ZnNiH3 (Pm-3m)

This crystal was modelled from LiNiH3 (Pm-3m) by replacing Li by Zn.

Method
Structure relaxed by r2SCAN in our DFT code. Also run on that structure: RPA@r2SCAN (VASP). Relaxed separately: the hybrid HSE06 (our DFT code) and PBEsol (our DFT code).

Computing times, on virtual CPUs of a shared AMD EPYC server
Method | k-points | One run
r2SCAN (our DFT code) | 11×11×11 | 11 s on 1 CPU
r2SCAN (GPAW) | 11×11×11 | not given
PBEsol (our DFT code) | 11×11×11 | 9.5 s on 1 CPU
MS1 (VASP) | 11×11×11 | not given
r2SCAN+rVV10 (our DFT code) | 11×11×11 | 5.4 s on 1 CPU
HSE06 (our DFT code) | 9×9×9 | 20 s on 2 CPUs
RPA@r2SCAN (VASP) | n/a | not given
PBEsol+DMFT (w2dynamics) | 20×20×20 | not given
One run is the wall time to compute the 5-atom cell from scratch, at fixed geometry with those k-points, plus any analysis of its bands, orbitals and charges, which differs between methods. The RPA's time for a cell covers about twenty starts of its program, on the primitive cell and several k-meshes, which count as one run. DMFT's k-points and times are for primitive cells, which can have fewer atoms, and one run covers its bands and all the iterations of its loop.

A machine-learned potential finds that this structure, once disturbed, distorts and gains at least 99 meV per atom. The properties listed below are for a state with no moment on Ni. The RPA's numerical error is about 5 meV per atom in a crystal with a clear gap and 15 in one without, or at times three times that, so it doesn't resolve smaller differences. Its formation energies count from magnetic elements whose own energies can be 0.1 to 0.2 eV per atom off. HSE06 tends to make a metal's bands too wide and its moments too large, so a GGA is often nearer to measurement. The density of states is a broadened average over interpolated bands, and can be 20% or more from the value at the Fermi level itself.

Structure
The crystal is cubic, Pm-3m (No. 221), with a = 3.281 Å. Its sites are H 3c (0, 1/2, 1/2); Zn 1a (0, 0, 0); Ni 1b (1/2, 1/2, 1/2).

Properties
Method | Formation energy (eV/atom) | Volume per atom (Å³) | Density of states at E_F (states/eV per atom) | Highest phonon at Γ (cm⁻¹)
r2SCAN | 0.234 | 7.06 | 0.23 | n/a
HSE06 | 0.221 | 7.05 | 0.14 | 1266
PBEsol | 0.151 | 7.00 | 0.28 | 1354
RPA@r2SCAN | 0.298 | n/a | n/a | n/a

It has no band gap in r2SCAN, and the states at the Fermi level are mainly Ni d and Zn s. It has none in HSE06 either. Dynamical mean-field theory (PBEsol+DMFT in w2dynamics; U = 8.5 eV and J = 0.93 eV on Ni d) describes the paramagnet at 600 K. Such results depend on U and J. The paramagnet is a Fermi liquid. It has a mass enhancement of 1.1 and no large unscreened d moment.

Stability
At 0 K, PBEsol finds it unstable against strain. In r2SCAN it is unstable against its elements.